Relaxed structures: GeSi9

Hydrostatic pressure was applied to GeSi9. The atoms and the lattice relaxed at each pressure.

GeSi9 (Cm), at 1.5 GPa, relaxed in PBEsol (GPAW):
{"group": "Cm", "cell": {"a": 12.739, "b": 3.848, "c": 9.407, "beta": 119.53}, "sites": [["Ge", "2a", 0.3999, 0, 0.1], ["Si", "2a", 0.0009, 0, 0.5025], ["Si", "2a", 0.0029, 0, 0.2552], ["Si", "2a", 0.0993, 0.5, 0.8993], ["Si", "2a", 0.1006, 0.5, 0.6509], ["Si", "2a", 0.1965, 0, 0.0491], ["Si", "2a", 0.2008, 0, 0.3009], ["Si", "2a", 0.2994, 0.5, 0.6977], ["Si", "2a", 0.3005, 0.5, 0.4491], ["Si", "2a", 0.3991, 0, 0.8452]]}

GeSi9 (Cm), at 3 GPa, relaxed in PBEsol (GPAW):
{"group": "Cm", "cell": {"a": 12.676, "b": 3.829, "c": 9.36, "beta": 119.54}, "sites": [["Ge", "2a", 0.1001, 0.5, 0.9], ["Si", "2a", 0.1009, 0.5, 0.1548], ["Si", "2a", 0.1995, 0, 0.5509], ["Si", "2a", 0.2006, 0, 0.3023], ["Si", "2a", 0.2992, 0.5, 0.6991], ["Si", "2a", 0.3035, 0.5, 0.9509], ["Si", "2a", 0.3994, 0, 0.3491], ["Si", "2a", 0.4007, 0, 0.1007], ["Si", "2a", 0.4971, 0.5, 0.7448], ["Si", "2a", 0.4991, 0.5, 0.4975]]}

GeSi9 (Cm), at 6 GPa, relaxed in PBEsol (GPAW):
{"group": "Cm", "cell": {"a": 12.56, "b": 3.795, "c": 9.275, "beta": 119.54}, "sites": [["Ge", "2a", 0.3998, 0, 0.0999], ["Si", "2a", 0.001, 0, 0.5026], ["Si", "2a", 0.0029, 0, 0.2552], ["Si", "2a", 0.0993, 0.5, 0.8993], ["Si", "2a", 0.1007, 0.5, 0.6509], ["Si", "2a", 0.1965, 0, 0.0491], ["Si", "2a", 0.2008, 0, 0.3009], ["Si", "2a", 0.2994, 0.5, 0.6977], ["Si", "2a", 0.3005, 0.5, 0.449], ["Si", "2a", 0.3991, 0, 0.8452]]}
